Relaxed structures: PtO2

In PtO2, every Pt atom was replaced by Mo or W. Each began in the structure of PtO2, and the atoms and the lattice relaxed within its symmetry.

MoO2 (P42/mnm), held on the lattice of PtO2, spin-polarized, relaxed in PBEsol (VASP):
{"group": "P4_2/mnm", "cell": {"a": 4.52, "c": 3.201}, "sites": [["Mo", "2a", 0, 0, 0], ["O", "4f", 0.1931, 0.8069, 0.5]]}
